Monoclinic Cs2RbKCl4 from first principles

Cs2RbKCl4 was derived from Cs2RbTlF4 (P2/m) by replacing Tl by K, then replacing F by Cl.

How was it computed?
Structure relaxed by r2SCAN in our DFT code. Also run on that structure: the hybrid HSE06 (our DFT code) and PBEsol+SOC (GPAW). Relaxed separately: PBEsol (our DFT code).

Computing times, on virtual CPUs of a shared AMD EPYC server
Method | k-points | One run
r2SCAN (our DFT code) | 4×7×4 | 79 s on 1 CPU
PBEsol (our DFT code) | 4×7×4 | 55 s on 1 CPU
PBEsol+SOC (GPAW) | 4×7×4 | not given
r2SCAN+D3(BJ) (our DFT code) | 4×7×4 | 43 s on 1 CPU
DD-RSH-CAM (VASP) | 2×4×2 | not given
HSE06 (our DFT code) | 2×4×2 | 62 s on 1 CPU
HSE06+BSE (VASP) | 3×5×3 | not given
One run is the wall time to compute the 8-atom cell from scratch, at fixed geometry with those k-points, plus any analysis of its bands, orbitals and charges, which differs between methods. One run of DD-RSH-CAM (VASP) leaves out the run for its permittivity. The time of a method with +BSE in its name includes its semilocal bands and screening, but not the run whose gap it borrows.

What does the calculation predict?
Property | Method and value
Band gap (eV) | r2SCAN gives 5.51, HSE06 gives 6.20, PBEsol gives 4.90, PBEsol+SOC gives 4.73
Formation energy (eV/atom) | r2SCAN gives −2.231, PBEsol gives −2.003
Volume per atom (Å³) | r2SCAN gives 38.10, PBEsol gives 36.72
Mean static permittivity | r2SCAN gives 5.3, PBEsol gives 5.9
Bulk modulus (GPa) | PBEsol gives 16
Harmonic-mean electron mass (m_e) | r2SCAN gives 0.433, PBEsol gives 0.412
Mean electronic permittivity | r2SCAN gives 2.30, PBEsol gives 2.46

In r2SCAN the gap is direct; the valence edge is mainly Cl p. The hybrid DD-RSH-CAM in the program VASP disagrees on the band gap, giving 8.70 eV. Excitons were added by the Bethe-Salpeter equation (HSE06+BSE, in VASP), on PBEsol bands moved rigidly to the gap of HSE06. In tests, such excitons' binding energies lay up to 35% above those of published calculations. The ions are held still. In a polar crystal their screening weakens the real binding, at times severalfold if it is well under 1 eV. The equation's k-mesh and limited bands can put its refractive index 5% off, or 10% near the absorption edge. HSE06's gap is often 1 to 3 eV too narrow in a wide-gap crystal, and about 1 eV in a thin film, which puts the excitons too low by as much, and an index up to 15% too high. In HSE06+BSE, the lowest direct exciton's binding energy is 1.05 eV, the lowest bright exciton's energy is 5.15 eV and the mean refractive index at 589 nm is 1.71. The binding energy counts from the smallest direct gap, and that exciton is bright.

What is known of its stability?
At 0 K, r2SCAN finds no imaginary vibration at the zone centre.

Where are the atoms?
data_Cs2RbKCl4
_symmetry_space_group_name_H-M 'P2/m'
_symmetry_Int_Tables_number 10
_cell_length_a 8.207
_cell_length_b 4.737
_cell_length_c 8.302
_cell_angle_alpha 90
_cell_angle_beta 109.21
_cell_angle_gamma 90
loop_
_atom_site_label
_atom_site_fract_x
_atom_site_fract_y
_atom_site_fract_z
Cl1 0.2492 0 0.7294
Cl2 0.2635 0.5 0.2738
Rb1 0 0.5 0.5
Cs1 0 0 0
Cs2 0.5 0.5 0
K1 0.5 0 0.5

Cs has 6 Cl at 3.44 to 3.50 Å; K has 6 Cl at 3.23 to 3.24 Å; Rb has 6 Cl at 3.29 to 3.30 Å.